Relaxed structures: Cs4K2SbP

In Cs4K2SbP, every K atom was replaced by Na or Rb. Each began in the structure of Cs4K2SbP, and the atoms and the lattice relaxed within its symmetry.

Cs4K2SbP (P-6m2), relaxed in PBEsol (VASP):
{"group": "P-6m2", "cell": {"a": 5.974, "c": 11.495}, "sites": [["Cs", "2g", 0, 0, 0.1601], ["Cs", "2i", "2/3", "1/3", 0.326], ["K", "1c", "1/3", "2/3", 0], ["K", "1d", "1/3", "2/3", 0.5], ["P", "1e", "2/3", "1/3", 0], ["Sb", "1b", 0, 0, 0.5]]}

Cs4K2SbP (P-6m2), relaxed in PBEsol+D3(BJ) (GPAW):
{"group": "P-6m2", "cell": {"a": 5.817, "c": 11.202}, "sites": [["Cs", "2g", 0, 0, 0.1606], ["Cs", "2i", "2/3", "1/3", 0.3254], ["K", "1c", "1/3", "2/3", 0], ["K", "1d", "1/3", "2/3", 0.5], ["P", "1e", "2/3", "1/3", 0], ["Sb", "1b", 0, 0, 0.5]]}

Cs4K2SbP (P-6m2), relaxed in N12 (VASP):
{"group": "P-6m2", "cell": {"a": 6.051, "c": 11.718}, "sites": [["Cs", "2g", 0, 0, 0.1597], ["Cs", "2i", "2/3", "1/3", 0.3256], ["K", "1c", "1/3", "2/3", 0], ["K", "1d", "1/3", "2/3", 0.5], ["P", "1e", "2/3", "1/3", 0], ["Sb", "1b", 0, 0, 0.5]]}

Cs4K2SbP (P-6m2), relaxed in r2SCAN0 (VASP):
{"group": "P-6m2", "cell": {"a": 6.035, "c": 11.713}, "sites": [["Cs", "2g", 0, 0, 0.1589], ["Cs", "2i", "2/3", "1/3", 0.3267], ["K", "1c", "1/3", "2/3", 0], ["K", "1d", "1/3", "2/3", 0.5], ["P", "1e", "2/3", "1/3", 0], ["Sb", "1b", 0, 0, 0.5]]}

Cs4Na2SbP (P-6m2), relaxed in PBEsol+D3(BJ) (GPAW):
{"group": "P-6m2", "cell": {"a": 5.416, "c": 11.66}, "sites": [["Cs", "2g", 0, 0, 0.1562], ["Cs", "2i", "2/3", "1/3", 0.3271], ["Na", "1c", "1/3", "2/3", 0], ["Na", "1d", "1/3", "2/3", 0.5], ["P", "1e", "2/3", "1/3", 0], ["Sb", "1b", 0, 0, 0.5]]}

Cs4Na2SbP (P-6m2), relaxed in N12 (VASP):
{"group": "P-6m2", "cell": {"a": 5.525, "c": 12.832}, "sites": [["Cs", "2g", 0, 0, 0.1473], ["Cs", "2i", "2/3", "1/3", 0.3363], ["Na", "1c", "1/3", "2/3", 0], ["Na", "1d", "1/3", "2/3", 0.5], ["P", "1e", "2/3", "1/3", 0], ["Sb", "1b", 0, 0, 0.5]]}

Cs4Na2SbP (P-6m2), relaxed in r2SCAN (VASP):
{"group": "P-6m2", "cell": {"a": 5.579, "c": 12.535}, "sites": [["Cs", "2g", 0, 0, 0.1521], ["Cs", "2i", "2/3", "1/3", 0.3313], ["Na", "1c", "1/3", "2/3", 0], ["Na", "1d", "1/3", "2/3", 0.5], ["P", "1e", "2/3", "1/3", 0], ["Sb", "1b", 0, 0, 0.5]]}

Cs4Na2SbP (P-6m2), relaxed in r2SCAN0 (VASP):
{"group": "P-6m2", "cell": {"a": 5.551, "c": 12.521}, "sites": [["Cs", "2g", 0, 0, 0.1516], ["Cs", "2i", "2/3", "1/3", 0.3315], ["Na", "1c", "1/3", "2/3", 0], ["Na", "1d", "1/3", "2/3", 0.5], ["P", "1e", "2/3", "1/3", 0], ["Sb", "1b", 0, 0, 0.5]]}

Cs4Na2SbP (P-6m2), relaxed in HSE06 (VASP):
{"group": "P-6m2", "cell": {"a": 5.551, "c": 12.837}, "sites": [["Cs", "2g", 0, 0, 0.1487], ["Cs", "2i", "2/3", "1/3", 0.3355], ["Na", "1c", "1/3", "2/3", 0], ["Na", "1d", "1/3", "2/3", 0.5], ["P", "1e", "2/3", "1/3", 0], ["Sb", "1b", 0, 0, 0.5]]}

Cs4Rb2SbP (P-6m2), relaxed in PBEsol+D3(BJ) (GPAW):
{"group": "P-6m2", "cell": {"a": 5.982, "c": 11.073}, "sites": [["Cs", "2g", 0, 0, 0.1618], ["Cs", "2i", "2/3", "1/3", 0.3252], ["P", "1e", "2/3", "1/3", 0], ["Rb", "1c", "1/3", "2/3", 0], ["Rb", "1d", "1/3", "2/3", 0.5], ["Sb", "1b", 0, 0, 0.5]]}

Cs4Rb2SbP (P-6m2), relaxed in N12 (VASP):
{"group": "P-6m2", "cell": {"a": 6.257, "c": 11.543}, "sites": [["Cs", "2g", 0, 0, 0.1627], ["Cs", "2i", "2/3", "1/3", 0.3235], ["P", "1e", "2/3", "1/3", 0], ["Rb", "1c", "1/3", "2/3", 0], ["Rb", "1d", "1/3", "2/3", 0.5], ["Sb", "1b", 0, 0, 0.5]]}

Cs4Rb2SbP (P-6m2), relaxed in r2SCAN (VASP):
{"group": "P-6m2", "cell": {"a": 6.248, "c": 11.586}, "sites": [["Cs", "2g", 0, 0, 0.1613], ["Cs", "2i", "2/3", "1/3", 0.3254], ["P", "1e", "2/3", "1/3", 0], ["Rb", "1c", "1/3", "2/3", 0], ["Rb", "1d", "1/3", "2/3", 0.5], ["Sb", "1b", 0, 0, 0.5]]}

Cs4Rb2SbP (P-6m2), relaxed in r2SCAN0 (VASP):
{"group": "P-6m2", "cell": {"a": 6.223, "c": 11.545}, "sites": [["Cs", "2g", 0, 0, 0.1608], ["Cs", "2i", "2/3", "1/3", 0.3256], ["P", "1e", "2/3", "1/3", 0], ["Rb", "1c", "1/3", "2/3", 0], ["Rb", "1d", "1/3", "2/3", 0.5], ["Sb", "1b", 0, 0, 0.5]]}

Cs4Rb2SbP (P-6m2), relaxed in HSE06 (VASP):
{"group": "P-6m2", "cell": {"a": 6.271, "c": 11.579}, "sites": [["Cs", "2g", 0, 0, 0.1617], ["Cs", "2i", "2/3", "1/3", 0.3247], ["P", "1e", "2/3", "1/3", 0], ["Rb", "1c", "1/3", "2/3", 0], ["Rb", "1d", "1/3", "2/3", 0.5], ["Sb", "1b", 0, 0, 0.5]]}

Cs4Rb2SbP (P-6m2), held on the lattice of Cs4K2SbP, relaxed in PBEsol (VASP):
{"group": "P-6m2", "cell": {"a": 5.974, "c": 11.495}, "sites": [["Cs", "2g", 0, 0, 0.1599], ["Cs", "2i", "2/3", "1/3", 0.3264], ["P", "1e", "2/3", "1/3", 0], ["Rb", "1c", "1/3", "2/3", 0], ["Rb", "1d", "1/3", "2/3", 0.5], ["Sb", "1b", 0, 0, 0.5]]}

Cs4Rb2SbP (P-6m2), held on the lattice of Cs4K2SbP, relaxed in PBEsol+D3(BJ) (GPAW):
{"group": "P-6m2", "cell": {"a": 5.817, "c": 11.201}, "sites": [["Cs", "2g", 0, 0, 0.1605], ["Cs", "2i", "2/3", "1/3", 0.3258], ["P", "1e", "2/3", "1/3", 0], ["Rb", "1c", "1/3", "2/3", 0], ["Rb", "1d", "1/3", "2/3", 0.5], ["Sb", "1b", 0, 0, 0.5]]}

Cs4Rb2SbP (P-6m2), held on the lattice of Cs4K2SbP, relaxed in N12 (VASP):
{"group": "P-6m2", "cell": {"a": 6.051, "c": 11.718}, "sites": [["Cs", "2g", 0, 0, 0.1597], ["Cs", "2i", "2/3", "1/3", 0.3257], ["P", "1e", "2/3", "1/3", 0], ["Rb", "1c", "1/3", "2/3", 0], ["Rb", "1d", "1/3", "2/3", 0.5], ["Sb", "1b", 0, 0, 0.5]]}

Cs4Rb2SbP (P-6m2), held on the lattice of Cs4K2SbP, relaxed in r2SCAN (VASP):
{"group": "P-6m2", "cell": {"a": 6.056, "c": 11.757}, "sites": [["Cs", "2g", 0, 0, 0.1593], ["Cs", "2i", "2/3", "1/3", 0.3268], ["P", "1e", "2/3", "1/3", 0], ["Rb", "1c", "1/3", "2/3", 0], ["Rb", "1d", "1/3", "2/3", 0.5], ["Sb", "1b", 0, 0, 0.5]]}

Cs4Rb2SbP (P-6m2), held on the lattice of Cs4K2SbP, relaxed in r2SCAN0 (VASP):
{"group": "P-6m2", "cell": {"a": 6.035, "c": 11.713}, "sites": [["Cs", "2g", 0, 0, 0.1588], ["Cs", "2i", "2/3", "1/3", 0.3271], ["P", "1e", "2/3", "1/3", 0], ["Rb", "1c", "1/3", "2/3", 0], ["Rb", "1d", "1/3", "2/3", 0.5], ["Sb", "1b", 0, 0, 0.5]]}

Cs4Rb2SbP (P-6m2), held on the lattice of Cs4K2SbP, relaxed in HSE06 (VASP):
{"group": "P-6m2", "cell": {"a": 6.076, "c": 11.759}, "sites": [["Cs", "2g", 0, 0, 0.1594], ["Cs", "2i", "2/3", "1/3", 0.3268], ["P", "1e", "2/3", "1/3", 0], ["Rb", "1c", "1/3", "2/3", 0], ["Rb", "1d", "1/3", "2/3", 0.5], ["Sb", "1b", 0, 0, 0.5]]}
